Relaxed structures: Pm2O3

In Pm2O3, every Pm atom was replaced by Dy or Lu. Each began in the structure of Pm2O3, and the atoms and the lattice relaxed within its symmetry.

Pm2O3 (P-3m1), relaxed in PBEsol (VASP):
{"group": "P-3m1", "cell": {"a": 3.785, "c": 5.908}, "sites": [["O", "1a", 0, 0, 0], ["O", "2d", "1/3", "2/3", 0.6455], ["Pm", "2d", "1/3", "2/3", 0.2475]]}

Pm2O3 (P-3m1), relaxed in GAM (VASP):
{"group": "P-3m1", "cell": {"a": 3.83, "c": 6.147}, "sites": [["O", "1a", 0, 0, 0], ["O", "2d", "1/3", "2/3", 0.6451], ["Pm", "2d", "1/3", "2/3", 0.2505]]}

Pm2O3 (P-3m1), relaxed in vdW-DF-C09 (SIESTA):
{"group": "P-3m1", "cell": {"a": 3.804, "c": 5.93}, "sites": [["O", "1a", 0, 0, 0], ["O", "2d", "1/3", "2/3", 0.6461], ["Pm", "2d", "1/3", "2/3", 0.2467]]}

Dy2O3 (P-3m1), spin-polarized, relaxed in GAM (VASP):
{"group": "P-3m1", "cell": {"a": 3.738, "c": 5.994}, "sites": [["Dy", "2d", "1/3", "2/3", 0.2483], ["O", "1a", 0, 0, 0], ["O", "2d", "1/3", "2/3", 0.6472]]}

Lu2O3 (P-3m1), relaxed in GAM (VASP):
{"group": "P-3m1", "cell": {"a": 3.634, "c": 5.934}, "sites": [["Lu", "2d", "1/3", "2/3", 0.2508], ["O", "1a", 0, 0, 0], ["O", "2d", "1/3", "2/3", 0.6462]]}

Lu2O3 (P-3m1), relaxed in vdW-DF-C09 (SIESTA):
{"group": "P-3m1", "cell": {"a": 3.561, "c": 5.722}, "sites": [["Lu", "2d", "1/3", "2/3", 0.2483], ["O", "1a", 0, 0, 0], ["O", "2d", "1/3", "2/3", 0.6459]]}

Dy2O3 (P-3m1), held on the lattice of Pm2O3, spin-polarized, relaxed in PBEsol (VASP):
{"group": "P-3m1", "cell": {"a": 3.785, "c": 5.908}, "sites": [["Dy", "2d", "1/3", "2/3", 0.2524], ["O", "1a", 0, 0, 0], ["O", "2d", "1/3", "2/3", 0.6468]]}

Dy2O3 (P-3m1), held on the lattice of Pm2O3, spin-polarized, relaxed in r2SCAN (VASP):
{"group": "P-3m1", "cell": {"a": 3.806, "c": 5.975}, "sites": [["Dy", "2d", "1/3", "2/3", 0.2507], ["O", "1a", 0, 0, 0], ["O", "2d", "1/3", "2/3", 0.6497]]}
